Relaxed structures: Pb6S3SeTe2

Shear strain was applied to Pb6S3SeTe2 between [010] and [100]. The strain is the decrease of the right angle between them, in hundredths of a radian. Indices refer to the conventional cell of the ordered crystal (C2/m). On the hexagonal axes of the simpler crystal in which Se and Te aren't told apart, [010] is of the type <11-20>. Only the atoms relaxed in the strained cells.

Pb6S3SeTe2 (C2/m), relaxed in HSE06:
{"group": "C2/m", "cell": {"a": 14.494, "b": 4.37, "c": 12.374, "beta": 115.23}, "sites": [["Pb", "4i", 0.0127, 0.5, 0.2561], ["Pb", "4i", 0.1544, 0, 0.0871], ["Pb", "4i", 0.1687, 0, 0.5758], ["S", "2b", 0, 0.5, 0], ["S", "4i", 0.1722, 0, 0.3379], ["Se", "2d", 0, 0.5, 0.5], ["Te", "4i", 0.1647, 0, 0.8337]]}

Pb6S3SeTe2 (C2/m), +1.8% shear strain between [010] and [100], relaxed in HSE06:
{"group": "P-1", "cell": {"a": 4.371, "b": 7.531, "c": 11.569, "alpha": 77.6, "beta": 79.29, "gamma": 74.16}, "sites": [["Pb", "2i", 0.1546, 0.7785, 0.9128], ["Pb", "2i", 0.1685, 0.2384, 0.4242], ["Pb", "2i", 0.4909, 0.7692, 0.2561], ["S", "1d", 0.5, 0, 0], ["S", "2i", 0.1715, 0.9935, 0.662], ["Se", "1h", 0.5, 0.5, 0.5], ["Te", "2i", 0.1651, 0.5042, 0.1663]]}

Pb6S3SeTe2 (C2/m), +1.8% shear strain between [010] and [100], relaxed in PBEsol:
{"group": "P-1", "cell": {"a": 4.324, "b": 7.442, "c": 11.439, "alpha": 77.6, "beta": 79.28, "gamma": 74.15}, "sites": [["Pb", "2i", 0.1545, 0.7789, 0.9122], ["Pb", "2i", 0.1683, 0.2391, 0.4242], ["Pb", "2i", 0.4885, 0.7724, 0.2558], ["S", "1d", 0.5, 0, 0], ["S", "2i", 0.1719, 0.9921, 0.6622], ["Se", "1h", 0.5, 0.5, 0.5], ["Te", "2i", 0.1651, 0.5045, 0.1663]]}

Pb6S3SeTe2 (C2/m), +1.8% shear strain between [010] and [100], relaxed in r2SCAN:
{"group": "P-1", "cell": {"a": 4.381, "b": 7.536, "c": 11.594, "alpha": 77.57, "beta": 79.29, "gamma": 74.14}, "sites": [["Pb", "2i", 0.1545, 0.7785, 0.9127], ["Pb", "2i", 0.1684, 0.2387, 0.4243], ["Pb", "2i", 0.4901, 0.7702, 0.2562], ["S", "1d", 0.5, 0, 0], ["S", "2i", 0.1718, 0.993, 0.6618], ["Se", "1h", 0.5, 0.5, 0.5], ["Te", "2i", 0.1648, 0.5045, 0.1665]]}

Pb6S3SeTe2 (C2/m), +3.6% shear strain between [010] and [100], relaxed in HSE06:
{"group": "P-1", "cell": {"a": 4.372, "b": 7.494, "c": 11.562, "alpha": 77.77, "beta": 79.46, "gamma": 75.12}, "sites": [["Pb", "2i", 0.1544, 0.7788, 0.9128], ["Pb", "2i", 0.1686, 0.2383, 0.4241], ["Pb", "2i", 0.4949, 0.7687, 0.2562], ["S", "1d", 0.5, 0, 0], ["S", "2i", 0.171, 0.9934, 0.6619], ["Se", "1h", 0.5, 0.5, 0.5], ["Te", "2i", 0.1654, 0.5043, 0.1662]]}

Pb6S3SeTe2 (C2/m), +3.6% shear strain between [010] and [100], relaxed in PBEsol:
{"group": "P-1", "cell": {"a": 4.325, "b": 7.406, "c": 11.432, "alpha": 77.77, "beta": 79.46, "gamma": 75.1}, "sites": [["Pb", "2i", 0.1544, 0.7792, 0.9122], ["Pb", "2i", 0.1684, 0.2391, 0.4241], ["Pb", "2i", 0.4914, 0.7722, 0.2559], ["S", "1d", 0.5, 0, 0], ["S", "2i", 0.1711, 0.9921, 0.6621], ["Se", "1h", 0.5, 0.5, 0.5], ["Te", "2i", 0.1656, 0.5046, 0.1662]]}

Pb6S3SeTe2 (C2/m), +3.6% shear strain between [010] and [100], relaxed in r2SCAN:
{"group": "P-1", "cell": {"a": 4.382, "b": 7.499, "c": 11.587, "alpha": 77.74, "beta": 79.46, "gamma": 75.09}, "sites": [["Pb", "2i", 0.1543, 0.7789, 0.9126], ["Pb", "2i", 0.1685, 0.2386, 0.4242], ["Pb", "2i", 0.4939, 0.7697, 0.2563], ["S", "1d", 0.5, 0, 0], ["S", "2i", 0.1713, 0.993, 0.6617], ["Se", "1h", 0.5, 0.5, 0.5], ["Te", "2i", 0.165, 0.5046, 0.1665]]}

Pb6S3SeTe2 (C2/m), +5.4% shear strain between [010] and [100], relaxed in HSE06:
{"group": "P-1", "cell": {"a": 4.372, "b": 7.457, "c": 11.556, "alpha": 77.94, "beta": 79.63, "gamma": 76.07}, "sites": [["Pb", "2i", 0.1535, 0.7794, 0.9127], ["Pb", "2i", 0.1694, 0.238, 0.424], ["Pb", "2i", 0.4998, 0.7676, 0.2564], ["S", "1d", 0.5, 0, 0], ["S", "2i", 0.1711, 0.9931, 0.6618], ["Se", "1h", 0.5, 0.5, 0.5], ["Te", "2i", 0.1656, 0.5046, 0.1661]]}

Pb6S3SeTe2 (C2/m), +5.4% shear strain between [010] and [100], relaxed in PBEsol:
{"group": "P-1", "cell": {"a": 4.326, "b": 7.369, "c": 11.426, "alpha": 77.95, "beta": 79.63, "gamma": 76.05}, "sites": [["Pb", "2i", 0.1538, 0.7796, 0.9121], ["Pb", "2i", 0.1686, 0.239, 0.424], ["Pb", "2i", 0.4945, 0.7717, 0.2559], ["S", "1d", 0.5, 0, 0], ["S", "2i", 0.1703, 0.9921, 0.6621], ["Se", "1h", 0.5, 0.5, 0.5], ["Te", "2i", 0.166, 0.5047, 0.1661]]}

Pb6S3SeTe2 (C2/m), +5.4% shear strain between [010] and [100], relaxed in r2SCAN:
{"group": "P-1", "cell": {"a": 4.383, "b": 7.462, "c": 11.58, "alpha": 77.92, "beta": 79.63, "gamma": 76.04}, "sites": [["Pb", "2i", 0.1534, 0.7795, 0.9126], ["Pb", "2i", 0.169, 0.2384, 0.4241], ["Pb", "2i", 0.4984, 0.7686, 0.2565], ["S", "1d", 0.5, 0, 0], ["S", "2i", 0.1712, 0.9928, 0.6616], ["Se", "1h", 0.5, 0.5, 0.5], ["Te", "2i", 0.1651, 0.5049, 0.1663]]}
